Computed properties of MgCdSi2P4 (I-4)

This crystal was modelled from MgSiAs2 (I-42d) by replacing 50% of the Mg by Cd in an ordered pattern, then replacing As by P.

How was it computed?
r2SCAN: meta-GGA DFT (our DFT code), gave the structure
HSE06@PBE: hybrid DFT (GPAW), at the r2SCAN geometry
PBEsol: plane-wave DFT (GPAW), relaxed for itself
MACE-MPA-0: machine-learned potential, relaxed for itself

Computing times, on virtual CPUs of a shared Intel Xeon (Granite Rapids) server
Method | k-points | One run
r2SCAN (our DFT code) | 6×6×6 | not given
r2SCAN (GPAW) | 6×6×6 | 2.8 min on 4 CPUs
PBEsol (GPAW) | 6×6×6 | 1.8 min on 2 CPUs
GLLB-SC (GPAW) | 6×6×6 | 2.4 min on 1 CPU
HSE06@PBE (GPAW) | 3×3×3 | 50 s on 2 CPUs
MACE-MPA-0 | n/a | under 1 s on 1 CPU
One run is the wall time to compute the 8-atom cell from scratch, at fixed geometry with those k-points, plus any analysis of its bands, orbitals and charges, which differs between methods.

The formation energy's elemental references include orthorhombic P.

Where are the atoms?
The crystal is tetragonal, I-4 (No. 82), with a = 5.702 Å, c = 10.356 Å. Its sites are Cd 2c (0, 1/2, 1/4); Mg 2b (0, 0, 1/2); Si 2d (1/2, 0, 1/4), 2a (0, 0, 0); P 8g (0.294, 0.247, 0.3769). Mg has 4 P at 2.54 Å; Cd has 4 P at 2.57 Å; Si has 4 P at 2.25 Å.

What is known of its stability?
At 0 K, MACE-MPA-0 finds no imaginary vibration in a supercell of 64 atoms.

What does the calculation predict?
Band gap (eV): r2SCAN gives 1.73, HSE06@PBE gives 2.10, PBEsol gives 1.33
Formation energy (eV/atom): r2SCAN gives −0.411, PBEsol gives −0.317, MACE-MPA-0 gives −0.333
Volume per atom (Å³): r2SCAN gives 21.04, PBEsol gives 20.84, MACE-MPA-0 gives 21.55
Bulk modulus (GPa): MACE-MPA-0 gives 81
Harmonic-mean electron mass (m_e): r2SCAN gives 0.392, PBEsol gives 0.406
Harmonic-mean hole mass (m_e): r2SCAN gives 0.36, PBEsol gives 0.33

In r2SCAN the gap is direct; the valence edge is mainly P p.